Relaxed structures from a DFT study of interstitial Si in ZrO2 (Pca21)

They can include metastable forms and reference structures, such as a clean host or a free molecule. Learned potentials proposed many of the starting structures, and made any amorphous part.

A periodic cell (O64SiZr32, charge +2), relaxed in r2SCAN:
97
Lattice="10.5722 0 0 5.2861 -10.1442 0 5.2861 0 -10.1948" pbc="T T T"
O 14.589 -4.971 -8.953
O 6.631 -0.221 -8.976
O 14.659 -10.068 -8.944
O 19.903 -9.93 -8.918
O 17.227 -5.267 -8.931
O 9.25 -4.841 -8.95
O 11.976 -0.236 -8.925
O 12.049 -5.533 -8.807
O 13.823 -7.505 -8.529
O 16.486 -7.968 -8.372
O 8.541 -7.304 -8.429
O 11.267 -3.027 -8.366
O 5.934 -2.9 -8.365
O 8.59 -2.17 -8.351
O 13.904 -2.215 -8.377
O 11.379 -7.799 -8.145
Zr 13.111 -9.328 -7.684
Zr 7.675 -3.869 -7.668
Zr 10.445 -1.296 -7.652
Zr 18.258 -9.01 -7.647
Zr 10.031 -6.22 -7.633
Zr 15.628 -6.242 -7.576
Zr 13.105 -3.94 -7.612
Zr 5.054 -1.202 -7.648
Si 12.677 -6.698 -7.535
O 14.463 -10.029 -6.354
O 9.119 -9.946 -6.392
O 11.669 -5.379 -6.406
O 6.492 -5.271 -6.357
O 9.049 -4.882 -6.36
O 6.517 -0.208 -6.391
O 11.775 -0.227 -6.377
O 14.575 -4.622 -6.26
O 12.595 -7.866 -6.092
O 7.193 -7.982 -5.83
O 9.761 -7.275 -5.811
O 15.193 -7.231 -5.787
O 7.213 -2.873 -5.822
O 12.497 -2.929 -5.831
O 9.859 -2.229 -5.824
O 4.602 -2.088 -5.765
Zr 10.709 -8.956 -5.156
Zr 16.021 -8.973 -5.091
Zr 8.002 -6.274 -5.05
Zr 13.494 -6.137 -5.119
Zr 10.709 -3.908 -5.095
Zr 5.484 -3.826 -5.06
Zr 8.097 -1.222 -5.057
Zr 13.365 -1.202 -5.106
O 9.35 -9.911 -3.855
O 12.012 -5.235 -3.854
O 6.7 -0.161 -3.855
O 14.636 -9.967 -3.818
O 6.695 -5.229 -3.778
O 9.344 -4.895 -3.842
O 14.661 -4.865 -3.776
O 11.989 -0.185 -3.833
O 11.314 -7.918 -3.418
O 6.002 -7.946 -3.292
O 13.947 -7.276 -3.303
O 11.271 -2.883 -3.295
O 3.338 -2.161 -3.26
O 8.637 -2.189 -3.262
O 8.61 -7.233 -3.22
O 6.013 -2.84 -3.225
Zr 7.755 -8.968 -2.57
Zr 13.046 -8.949 -2.582
Zr 10.436 -6.257 -2.622
Zr 13.049 -3.878 -2.567
Zr 10.418 -1.192 -2.561
Zr 5.117 -1.14 -2.584
Zr 5.107 -6.271 -2.535
Zr 7.76 -3.867 -2.536
O 9.136 -9.969 -1.283
O 14.442 -9.936 -1.279
O 11.769 -5.265 -1.302
O 3.842 -4.895 -1.276
O 9.171 -4.868 -1.317
O 1.21 -0.195 -1.293
O 6.503 -0.197 -1.287
O 6.506 -5.265 -1.232
O 7.149 -7.968 -0.752
O 12.456 -7.951 -0.782
O 9.847 -7.291 -0.793
O 4.54 -7.259 -0.694
O 1.911 -2.912 -0.723
O 7.213 -2.91 -0.681
O 4.563 -2.217 -0.743
O 9.853 -2.186 -0.726
Zr 8.121 -6.281 -0.189
Zr 5.396 -8.984 -0.061
Zr 13.291 -6.238 -0.062
Zr 2.792 -1.227 -0.058
Zr 10.722 -8.972 -0.005
Zr 5.41 -3.873 -0.031
Zr 10.698 -3.91 -0.013
Zr 8.09 -1.19 -0.023

A periodic cell (O64SiZr32, charge +4), relaxed in r2SCAN:
97
Lattice="10.5722 0 0 5.2861 -10.1442 0 5.2861 0 -10.1948" pbc="T T T"
Zr 18.709 -6.173 -10.181
Zr 8.001 -1.384 -10.185
Zr 13.48 -1.26 -10.161
Zr 10.712 -8.934 -10.106
Zr 16.567 -8.93 -10.137
Si 13.863 -8.754 -9.982
O 12.622 -9.746 -9.185
O 14.978 -9.786 -9.038
O 11.984 -5.209 -8.886
O 17.313 -5.153 -8.891
O 14.642 -4.981 -8.912
O 9.367 -4.834 -8.893
O 20.234 -10.125 -8.836
O 12.31 -0.085 -8.839
O 13.873 -7.508 -8.699
O 6.165 -2.638 -8.619
O 8.716 -7.322 -8.499
O 16.768 -7.826 -8.381
O 11.337 -2.785 -8.441
O 14.018 -2.332 -8.394
O 8.679 -2.12 -8.401
O 11.288 -7.899 -8.26
Zr 15.73 -6.264 -7.656
Zr 10.452 -1.143 -7.674
Zr 10.362 -6.257 -7.624
Zr 13.01 -3.883 -7.587
Zr 7.798 -3.841 -7.642
Zr 18.471 -8.859 -7.452
Zr 5.101 -1.355 -7.461
Zr 13.042 -8.731 -7.246
O 6.451 -0.104 -6.453
O 14.381 -10.052 -6.385
O 6.448 -5.281 -6.36
O 14.42 -4.935 -6.362
O 11.73 -5.277 -6.333
O 9.066 -4.921 -6.338
O 11.718 -0.16 -6.341
O 9.071 -10.075 -6.249
O 14.805 -7.489 -6.164
O 7.025 -2.804 -5.974
O 9.638 -7.422 -5.943
O 9.771 -2.275 -5.945
O 17.614 -7.906 -5.79
O 12.418 -2.9 -5.844
O 4.446 -2.296 -5.765
O 12.288 -7.878 -5.607
Zr 15.924 -8.984 -5.113
Zr 8.045 -6.262 -5.054
Zr 5.407 -3.95 -5.062
Zr 10.645 -3.892 -5.085
Zr 8.05 -1.247 -5.13
Zr 10.601 -9.01 -5.029
Zr 13.334 -6.198 -5.047
Zr 13.269 -1.268 -5.017
O 6.645 -0.246 -3.87
O 14.582 -10.002 -3.836
O 6.674 -5.251 -3.8
O 11.921 -5.326 -3.782
O 9.331 -4.958 -3.803
O 14.581 -4.91 -3.813
O 11.899 -0.204 -3.828
O 9.272 -10.004 -3.711
O 13.975 -7.324 -3.381
O 8.637 -2.264 -3.392
O 5.969 -7.949 -3.298
O 8.633 -7.325 -3.283
O 5.984 -2.882 -3.282
O 11.278 -2.871 -3.343
O 11.22 -8.049 -3.189
O 3.326 -2.221 -3.227
Zr 7.675 -9.006 -2.637
Zr 13.072 -9.021 -2.639
Zr 7.767 -3.883 -2.555
Zr 12.995 -3.929 -2.581
Zr 5.096 -6.274 -2.53
Zr 10.406 -6.327 -2.546
Zr 5.12 -1.231 -2.528
Zr 10.38 -1.191 -2.542
O 6.493 -5.245 -1.264
O 9.164 -4.957 -1.283
O 3.853 -4.859 -1.273
O 6.561 -0.246 -1.271
O 14.403 -9.96 -1.232
O 11.745 -5.326 -1.234
O 1.113 -0.194 -1.241
O 8.919 -9.878 -1.114
O 12.657 -7.839 -0.891
O 12.439 -2.953 -0.831
O 9.818 -2.288 -0.831
O 7.324 -7.935 -0.696
O 4.666 -7.223 -0.715
O 7.219 -2.9 -0.743
O 4.524 -2.155 -0.724
O 9.773 -7.579 -0.56
Zr 8.011 -6.044 -0.014
Zr 10.726 -3.918 -0.017
Zr 5.442 -3.839 -0.005

A periodic cell (O64SiZr32), relaxed in r2SCAN:
97
Lattice="10.5722 0 0 5.2861 -10.1442 0 5.2861 0 -10.1948" pbc="T T T"
Zr 18.696 -6.235 -10.193
Zr 13.357 -1.177 -10.186
Zr 10.736 -9.047 -10.145
Zr 16.134 -8.864 -10.141
Zr 13.45 -6.166 -10.101
Zr 7.994 -1.223 -10.104
O 14.654 -10.017 -8.928
O 19.885 -9.955 -8.897
O 17.271 -5.293 -8.923
O 11.962 -5.239 -8.915
O 9.346 -4.879 -8.914
O 14.621 -4.838 -8.9
O 12.007 -0.16 -8.912
O 6.536 -0.441 -8.787
O 11.236 -7.981 -8.372
O 11.272 -2.878 -8.377
O 16.533 -7.962 -8.29
O 8.612 -7.245 -8.341
O 5.943 -2.986 -8.305
O 8.612 -2.229 -8.337
O 13.878 -2.19 -8.336
O 13.822 -7.043 -7.995
Zr 10.4 -6.251 -7.652
Zr 12.978 -8.959 -7.639
Zr 18.358 -8.966 -7.615
Zr 15.673 -6.232 -7.597
Zr 7.739 -3.921 -7.637
Zr 13.035 -3.911 -7.628
Zr 5.068 -1.247 -7.601
Zr 10.407 -1.206 -7.644
O 14.407 -9.959 -6.39
O 11.783 -5.264 -6.365
O 9.155 -4.891 -6.367
O 11.782 -0.21 -6.404
O 9.131 -9.985 -6.336
O 6.52 -5.289 -6.339
O 14.458 -4.826 -6.322
O 6.48 -0.173 -6.327
O 9.862 -7.28 -5.852
O 7.241 -8.015 -5.758
O 12.485 -7.976 -5.757
O 7.21 -2.9 -5.797
O 12.486 -2.902 -5.816
O 9.856 -2.184 -5.805
O 15.186 -7.223 -5.741
O 4.576 -2.205 -5.742
Zr 15.964 -8.992 -5.167
Zr 10.723 -8.959 -5.065
Zr 8.102 -6.268 -5.109
Zr 13.392 -6.271 -5.112
Zr 5.452 -3.922 -5.072
Zr 10.715 -3.897 -5.091
Zr 8.062 -1.186 -5.103
Zr 13.368 -1.235 -5.104
O 11.917 -0.254 -3.902
O 9.328 -9.988 -3.783
O 14.609 -9.958 -3.829
O 6.719 -5.278 -3.793
O 12.002 -5.264 -3.838
O 9.338 -4.888 -3.82
O 14.651 -4.902 -3.784
O 6.691 -0.212 -3.797
O 5.949 -7.974 -3.369
O 8.688 -7.3 -3.357
O 11.262 -2.911 -3.253
O 8.61 -2.197 -3.267
O 11.282 -7.97 -3.242
O 13.914 -7.253 -3.233
O 5.976 -2.887 -3.243
O 3.326 -2.181 -3.241
Zr 7.674 -8.968 -2.817
Zr 13.053 -8.97 -2.554
Zr 10.439 -6.244 -2.558
Zr 13.055 -3.911 -2.556
Zr 10.372 -1.209 -2.555
Zr 5.146 -6.285 -2.514
Zr 7.768 -3.906 -2.538
Zr 5.133 -1.228 -2.537
O 14.409 -9.983 -1.27
O 11.851 -5.246 -1.295
O 3.893 -4.866 -1.257
O 9.176 -4.823 -1.267
O 1.202 -0.184 -1.345
O 6.457 -0.16 -1.259
O 9.033 -9.672 -1.186
O 6.514 -5.219 -1.247
O 7.192 -7.788 -1.085
O 12.568 -7.953 -0.698
O 4.612 -7.286 -0.69
O 10.04 -7.07 -0.716
O 1.909 -2.896 -0.717
O 7.187 -2.849 -0.731
O 9.863 -2.176 -0.684
O 4.533 -2.107 -0.709
Si 8.175 -8.707 -0.036
Zr 5.434 -3.857 -0.011
Zr 10.749 -3.898 -0.01

A periodic cell (O64SiZr32, charge -2), relaxed in r2SCAN:
97
Lattice="10.5722 0 0 5.2861 -10.1442 0 5.2861 0 -10.1948" pbc="T T T"
Zr 10.741 -3.915 -10.19
Zr 13.328 -6.332 -10.147
O 14.575 -0.035 -9.152
O 17.229 -5.223 -8.951
O 6.772 -0.195 -8.984
O 14.659 -9.973 -8.932
O 12.007 -5.196 -8.908
O 14.634 -4.913 -8.913
O 9.316 -4.803 -8.929
O 11.988 -0.209 -8.938
O 11.394 -7.704 -8.724
O 16.563 -7.96 -8.385
O 8.464 -7.02 -8.382
O 6.03 -2.861 -8.401
O 11.288 -2.878 -8.361
O 13.939 -2.232 -8.376
O 13.924 -7.292 -8.308
O 8.653 -2.169 -8.34
Zr 18.389 -8.923 -7.692
Zr 15.713 -6.267 -7.663
Zr 7.749 -3.876 -7.675
Zr 13.085 -3.88 -7.656
Zr 10.451 -1.169 -7.669
Zr 5.161 -1.131 -7.663
Zr 13.036 -9.026 -7.567
Si 10.397 -8.615 -7.566
Zr 10.357 -6.146 -7.549
O 14.518 -9.952 -6.39
O 6.529 -5.278 -6.389
O 11.844 -5.273 -6.35
O 14.471 -4.885 -6.373
O 9.167 -4.816 -6.351
O 11.855 -0.198 -6.393
O 9.188 -9.993 -6.321
O 6.683 -0.429 -6.289
O 7.306 -7.965 -5.827
O 15.224 -7.242 -5.797
O 7.274 -2.974 -5.766
O 12.528 -2.906 -5.803
O 4.6 -2.221 -5.822
O 9.924 -2.182 -5.791
O 12.659 -8.022 -5.691
O 9.971 -7.007 -5.392
Zr 16.068 -8.977 -5.138
Zr 10.831 -8.935 -5.051
Zr 8.111 -6.247 -5.061
Zr 13.422 -6.245 -5.097
Zr 5.479 -3.899 -5.111
Zr 10.759 -3.907 -5.086
Zr 8.151 -1.226 -5.099
Zr 13.41 -1.21 -5.112
O 14.67 -9.964 -3.864
O 12.01 -0.213 -3.854
O 9.374 -9.958 -3.814
O 6.703 -5.276 -3.8
O 12.011 -5.271 -3.812
O 14.653 -4.891 -3.821
O 9.335 -4.818 -3.77
O 6.743 -0.182 -3.795
O 5.997 -7.988 -3.3
O 13.931 -7.249 -3.268
O 5.998 -2.895 -3.264
O 11.301 -2.904 -3.275
O 3.361 -2.195 -3.259
O 11.299 -7.966 -3.164
O 8.586 -7.232 -3.184
O 8.627 -2.197 -3.237
Zr 7.786 -8.991 -2.585
Zr 13.08 -8.952 -2.552
Zr 5.132 -6.288 -2.557
Zr 10.373 -6.262 -2.562
Zr 5.142 -1.189 -2.56
Zr 10.409 -1.209 -2.593
Zr 7.766 -3.917 -2.527
Zr 13.064 -3.902 -2.546
O 14.443 -10.002 -1.365
O 9.16 -9.976 -1.281
O 11.766 -5.262 -1.289
O 3.876 -4.896 -1.281
O 1.24 -0.249 -1.323
O 6.511 -0.207 -1.279
O 6.484 -5.322 -1.249
O 9.109 -4.941 -1.239
O 7.236 -8.002 -0.814
O 4.536 -7.332 -0.792
O 9.857 -2.233 -0.784
O 12.528 -7.991 -0.69
O 9.863 -7.271 -0.687
O 7.221 -2.964 -0.721
O 1.956 -2.913 -0.72
O 4.613 -2.199 -0.722
Zr 5.455 -9.027 -0.111
Zr 8.051 -1.217 -0.061
Zr 10.736 -8.973 -0.005
Zr 13.354 -6.248 -0.012
Zr 10.706 -3.9 -0.005
Zr 2.835 -1.207 -0.013

A periodic cell (O64SiZr32, charge -1, atomic moments summing to 0.7 μB), relaxed in r2SCAN:
97
Lattice="10.5722 0 0 5.2861 -10.1442 0 5.2861 0 -10.1948" pbc="T T T"
Zr 13.356 -6.298 -10.166
Zr 10.741 -3.918 -10.186
Zr 13.387 -1.218 -10.186
O 17.223 -5.245 -8.963
O 6.744 -0.214 -9.026
O 14.663 -9.986 -8.93
O 20.024 -9.74 -8.909
O 11.995 -5.235 -8.909
O 14.613 -4.878 -8.919
O 9.334 -4.826 -8.931
O 12.036 -0.174 -8.92
O 11.268 -7.845 -8.731
O 16.51 -7.943 -8.377
O 8.454 -7.039 -8.384
O 6.041 -2.905 -8.392
O 11.317 -2.86 -8.378
O 13.969 -2.127 -8.36
O 13.873 -7.292 -8.335
O 8.655 -2.185 -8.343
Si 10.272 -8.772 -7.655
Zr 15.669 -6.247 -7.664
Zr 7.762 -3.905 -7.677
Zr 13.067 -3.871 -7.671
Zr 10.44 -1.168 -7.657
Zr 13.003 -9.061 -7.604
Zr 18.25 -8.866 -7.601
Zr 5.236 -1.218 -7.575
Zr 10.325 -6.232 -7.535
O 9.177 -10.006 -6.356
O 14.488 -9.956 -6.37
O 6.522 -5.297 -6.395
O 11.831 -5.258 -6.38
O 14.453 -4.878 -6.381
O 9.17 -4.848 -6.362
O 11.803 -0.187 -6.366
O 6.707 -0.449 -6.257
O 12.586 -7.998 -5.79
O 15.195 -7.242 -5.803
O 7.279 -2.99 -5.77
O 12.527 -2.899 -5.825
O 4.614 -2.228 -5.79
O 9.918 -2.197 -5.802
O 7.264 -7.967 -5.746
O 9.967 -7.036 -5.428
Zr 16.016 -8.975 -5.095
Zr 10.815 -8.949 -5.083
Zr 13.399 -6.255 -5.12
Zr 8.114 -6.235 -5.056
Zr 5.485 -3.922 -5.109
Zr 10.762 -3.923 -5.102
Zr 8.162 -1.25 -5.073
Zr 13.398 -1.209 -5.115
O 12.007 -0.215 -3.867
O 9.377 -9.955 -3.833
O 14.665 -9.985 -3.812
O 6.692 -5.285 -3.803
O 12.007 -5.273 -3.83
O 14.639 -4.89 -3.834
O 9.331 -4.824 -3.784
O 6.745 -0.181 -3.787
O 13.934 -7.275 -3.311
O 6.011 -2.902 -3.26
O 11.304 -2.911 -3.282
O 3.363 -2.186 -3.261
O 5.979 -8.018 -3.229
O 11.307 -7.973 -3.194
O 8.597 -7.219 -3.189
O 8.646 -2.21 -3.207
Zr 7.823 -8.999 -2.625
Zr 5.118 -6.271 -2.573
Zr 10.395 -6.268 -2.572
Zr 13.075 -3.902 -2.561
Zr 5.159 -1.187 -2.563
Zr 10.427 -1.239 -2.576
Zr 13.07 -8.961 -2.532
Zr 7.766 -3.919 -2.529
O 1.302 -0.263 -1.374
O 9.185 -9.962 -1.288
O 14.457 -10.003 -1.276
O 6.503 -5.286 -1.258
O 11.79 -5.265 -1.306
O 3.888 -4.889 -1.29
O 6.53 -0.216 -1.26
O 9.14 -4.902 -1.247
O 7.265 -7.985 -0.821
O 4.533 -7.31 -0.828
O 12.517 -7.979 -0.704
O 9.878 -7.253 -0.695
O 1.966 -2.918 -0.726
O 7.255 -2.892 -0.697
O 4.624 -2.203 -0.728
O 9.903 -2.181 -0.708
Zr 5.528 -8.991 -0.271
Zr 10.741 -8.971 -0.011
Zr 13.358 -6.248 -0.022
Zr 10.741 -3.913 -0.017
Zr 2.853 -1.214 -0.025

A periodic cell (O64SiZr32, charge +1, atomic moments summing to 0.8 μB), relaxed in r2SCAN:
97
Lattice="10.5722 0 0 5.2861 -10.1442 0 5.2861 0 -10.1948" pbc="T T T"
Zr 15.988 -3.92 -10.185
O 14.652 -10.066 -8.953
O 6.635 -0.331 -8.982
O 19.902 -9.977 -8.924
O 12.031 -5.507 -8.853
O 17.243 -5.287 -8.916
O 14.586 -4.987 -8.944
O 9.284 -4.851 -8.937
O 11.979 -0.22 -8.929
O 13.805 -7.499 -8.526
O 8.591 -7.332 -8.455
O 16.484 -7.961 -8.381
O 11.275 -2.993 -8.386
O 13.902 -2.238 -8.371
O 11.359 -7.993 -8.346
O 5.931 -2.945 -8.329
O 8.604 -2.18 -8.348
Zr 13.07 -9.355 -7.72
Zr 18.285 -8.985 -7.662
Zr 7.714 -3.898 -7.661
Zr 10.449 -1.277 -7.654
Zr 5.045 -1.237 -7.654
Si 12.599 -6.747 -7.581
Zr 10.155 -6.233 -7.565
Zr 15.637 -6.243 -7.586
Zr 13.061 -3.962 -7.577
O 14.444 -10.001 -6.364
O 9.126 -9.935 -6.392
O 6.483 -5.274 -6.357
O 6.513 -0.23 -6.391
O 11.769 -0.19 -6.383
O 11.664 -5.134 -6.287
O 9.043 -4.868 -6.323
O 14.562 -4.625 -6.266
O 12.524 -7.872 -6.144
O 7.188 -7.955 -5.85
O 9.787 -7.277 -5.781
O 15.144 -7.227 -5.813
O 7.22 -2.875 -5.815
O 12.495 -2.833 -5.82
O 9.855 -2.187 -5.834
O 4.606 -2.083 -5.746
Zr 13.434 -6.111 -5.151
Zr 10.711 -8.974 -5.15
Zr 16.01 -8.954 -5.112
Zr 8.017 -6.263 -5.053
Zr 5.483 -3.826 -5.07
Zr 8.098 -1.212 -5.067
Zr 13.365 -1.17 -5.099
Zr 10.685 -3.839 -5.035
O 6.706 -0.158 -3.85
O 14.636 -9.955 -3.822
O 9.357 -9.906 -3.843
O 6.692 -5.225 -3.792
O 12.008 -5.227 -3.804
O 9.341 -4.895 -3.811
O 14.642 -4.859 -3.791
O 11.98 -0.17 -3.832
O 11.316 -7.92 -3.413
O 6.009 -7.93 -3.324
O 13.933 -7.277 -3.339
O 8.653 -2.199 -3.281
O 8.615 -7.232 -3.219
O 11.285 -2.862 -3.239
O 6.014 -2.841 -3.235
O 3.333 -2.15 -3.238
Zr 7.754 -8.962 -2.568
Zr 13.058 -8.942 -2.574
Zr 5.09 -6.273 -2.563
Zr 10.445 -6.258 -2.606
Zr 5.117 -1.148 -2.578
Zr 7.76 -3.867 -2.542
Zr 13.054 -3.878 -2.544
Zr 10.41 -1.165 -2.541
O 9.143 -9.969 -1.285
O 14.422 -9.962 -1.279
O 6.505 -5.277 -1.256
O 11.773 -5.273 -1.272
O 3.851 -4.907 -1.274
O 9.172 -4.864 -1.305
O 1.218 -0.191 -1.287
O 6.497 -0.199 -1.285
O 7.162 -7.965 -0.776
O 12.454 -7.949 -0.783
O 4.534 -7.291 -0.76
O 9.848 -7.29 -0.786
O 1.92 -2.933 -0.69
O 7.218 -2.916 -0.701
O 4.576 -2.233 -0.745
O 9.861 -2.197 -0.717
Zr 8.12 -6.275 -0.194
Zr 2.81 -1.246 -0.067
Zr 5.418 -8.966 -0.018
Zr 10.724 -8.973 -0.012
Zr 13.329 -6.254 -0.027
Zr 5.42 -3.901 -0.019
Zr 8.093 -1.202 -0.011

A periodic cell (O64SiZr32, charge +2), relaxed in r2SCAN:
97
Lattice="10.5722 0 0 5.2861 -10.1442 0 5.2861 0 -10.1948" pbc="T T T"
Zr 10.722 -8.957 -10.177
Zr 16.042 -8.897 -10.16
Zr 10.751 -3.888 -10.185
Zr 18.684 -6.287 -10.146
Zr 13.299 -1.19 -10.125
O 14.662 -9.945 -8.882
O 19.924 -9.946 -8.934
O 12.006 -5.247 -8.924
O 17.284 -5.243 -8.934
O 9.369 -4.886 -8.912
O 14.65 -4.83 -8.935
O 6.738 -0.167 -8.95
O 11.982 -0.144 -8.875
O 11.298 -7.951 -8.379
O 8.662 -7.25 -8.351
O 13.939 -7.233 -8.367
O 6.02 -2.86 -8.436
O 11.309 -2.86 -8.392
O 8.683 -2.193 -8.376
O 16.593 -7.906 -8.323
O 13.9 -2.127 -8.282
Zr 13.079 -8.951 -7.668
Zr 10.441 -6.256 -7.659
Zr 15.704 -6.2 -7.67
Zr 7.775 -3.864 -7.68
Zr 13.067 -3.885 -7.661
Zr 5.176 -1.159 -7.717
Zr 18.344 -8.924 -7.64
Zr 10.408 -1.183 -7.633
O 14.446 -9.951 -6.365
O 9.209 -9.905 -6.419
O 6.525 -5.256 -6.373
O 11.808 -5.26 -6.387
O 14.443 -4.88 -6.362
O 9.184 -4.849 -6.38
O 6.521 -0.184 -6.389
O 11.822 -0.175 -6.338
O 4.603 -2.193 -5.891
O 7.236 -7.962 -5.781
O 12.515 -7.963 -5.817
O 15.155 -7.27 -5.824
O 9.88 -7.233 -5.81
O 7.214 -2.877 -5.847
O 12.457 -2.88 -5.846
O 9.866 -2.171 -5.776
Zr 13.453 -1.19 -5.323
Zr 10.706 -3.914 -5.178
Zr 10.735 -8.96 -5.111
Zr 16.009 -8.93 -5.123
Zr 13.387 -6.274 -5.132
Zr 8.108 -6.239 -5.128
Zr 5.457 -3.883 -5.098
Zr 8.049 -1.159 -5.142
O 11.951 -5.231 -3.86
O 9.336 -10.026 -3.85
O 14.577 -9.897 -3.83
O 6.715 -5.285 -3.822
O 14.681 -4.962 -3.817
O 9.361 -4.832 -3.823
O 6.694 -0.176 -3.822
O 12.098 -0.411 -3.733
O 3.298 -2.409 -3.476
O 6.005 -8.064 -3.272
O 11.247 -7.944 -3.272
O 8.637 -7.244 -3.281
O 5.959 -2.871 -3.278
O 8.596 -2.222 -3.308
O 13.895 -7.219 -3.244
O 11.465 -2.669 -2.924
Zr 12.987 -8.916 -2.555
Zr 10.375 -6.244 -2.552
Zr 7.84 -8.919 -2.499
Zr 5.18 -6.34 -2.545
Zr 13.132 -4.214 -2.529
Zr 7.718 -3.923 -2.541
Si 2.163 -1.54 -2.549
Zr 5.12 -1.153 -2.493
Zr 10.059 -1.116 -2.478
O 6.518 -5.277 -1.274
O 11.832 -5.309 -1.293
O 9.161 -4.849 -1.292
O 1.105 -0.23 -1.304
O 6.495 -0.181 -1.253
O 14.331 -9.943 -1.243
O 9.272 -9.724 -1.179
O 3.923 -4.959 -1.247
O 7.227 -7.955 -0.731
O 12.51 -7.944 -0.705
O 4.584 -7.294 -0.728
O 9.892 -7.168 -0.695
O 2.038 -2.937 -0.737
O 7.217 -2.891 -0.728
O 4.632 -2.163 -0.723
O 9.789 -2.171 -0.663
Zr 8.113 -6.237 -0.001
Zr 10.771 -3.86 -0.041
Zr 2.89 -1.122 -0.043

A periodic cell (O64SiZr32, charge +2), relaxed in r2SCAN:
97
Lattice="10.5722 0 0 5.2861 -10.1442 0 5.2861 0 -10.1948" pbc="T T T"
Zr 13.372 -1.213 -10.176
Zr 13.324 -6.311 -10.147
Zr 16.051 -3.834 -10.119
Zr 18.771 -6.228 -10.024
O 14.646 -4.897 -8.979
O 19.91 -9.957 -8.927
O 14.646 -9.937 -8.934
O 12.002 -5.264 -8.892
O 9.397 -4.895 -8.867
O 6.703 -0.184 -8.933
O 11.988 -0.194 -8.934
O 17.323 -5.242 -8.832
O 11.294 -7.959 -8.37
O 16.6 -7.938 -8.412
O 6.018 -2.871 -8.356
O 11.293 -2.873 -8.385
O 8.648 -2.181 -8.377
O 13.94 -2.204 -8.383
O 8.669 -7.273 -8.284
O 13.928 -7.262 -8.339
Zr 18.323 -8.995 -7.661
Zr 15.709 -6.257 -7.69
Zr 13.043 -3.879 -7.663
Zr 5.122 -1.169 -7.655
Zr 10.42 -1.182 -7.674
Zr 13.051 -8.979 -7.648
Zr 10.45 -6.286 -7.58
Zr 7.797 -3.863 -7.604
O 9.154 -9.962 -6.401
O 14.453 -9.969 -6.39
O 6.484 -5.275 -6.365
O 9.156 -4.907 -6.359
O 14.45 -4.872 -6.411
O 6.526 -0.209 -6.404
O 11.798 -0.204 -6.391
O 11.814 -5.281 -6.335
O 7.199 -7.99 -5.817
O 12.479 -7.962 -5.814
O 15.151 -7.264 -5.825
O 7.203 -2.934 -5.785
O 12.484 -2.902 -5.831
O 4.563 -2.183 -5.835
O 9.867 -2.245 -5.84
O 9.834 -7.266 -5.746
Zr 13.413 -6.252 -5.174
Zr 7.984 -6.234 -5.185
Zr 8.11 -1.236 -5.17
Zr 10.714 -9 -5.139
Zr 16.009 -8.98 -5.124
Zr 5.387 -3.913 -5.106
Zr 10.754 -3.912 -5.076
Zr 13.359 -1.177 -5.149
O 14.632 -10.017 -3.865
O 9.248 -9.923 -3.866
O 9.137 -4.801 -3.853
O 6.676 -0.387 -3.897
O 6.623 -5.267 -3.828
O 12.133 -5.215 -3.809
O 14.637 -4.94 -3.817
O 11.947 -0.225 -3.841
O 5.884 -8.005 -3.259
O 5.86 -2.893 -3.253
O 11.26 -2.942 -3.259
O 3.323 -2.142 -3.315
O 11.21 -8.368 -3.218
O 13.709 -7.32 -3.233
O 8.407 -7.126 -3.194
O 8.601 -2.152 -3.245
Si 9.466 -5.966 -2.659
Zr 13.116 -9.286 -2.63
Zr 7.695 -9.003 -2.567
Zr 7.577 -3.768 -2.582
Zr 10.428 -1.242 -2.555
Zr 5.073 -1.116 -2.584
Zr 5.104 -6.266 -2.525
Zr 13.116 -3.779 -2.507
Zr 11.771 -6.697 -2.332
O 8.935 -4.994 -1.39
O 14.46 -10.016 -1.264
O 9.141 -9.937 -1.3
O 6.41 -5.264 -1.255
O 1.218 -0.18 -1.297
O 6.532 -0.224 -1.29
O 3.841 -4.894 -1.241
O 11.889 -5.139 -1.092
O 12.532 -7.922 -0.777
O 4.545 -2.192 -0.773
O 7.213 -7.978 -0.727
O 4.575 -7.271 -0.677
O 9.898 -7.245 -0.73
O 7.188 -2.894 -0.707
O 1.915 -2.785 -0.745
O 9.838 -2.244 -0.739
Zr 5.446 -8.974 0
Zr 10.716 -8.938 -0.03
Zr 5.424 -3.874 0.001
Zr 2.816 -1.141 -0.003
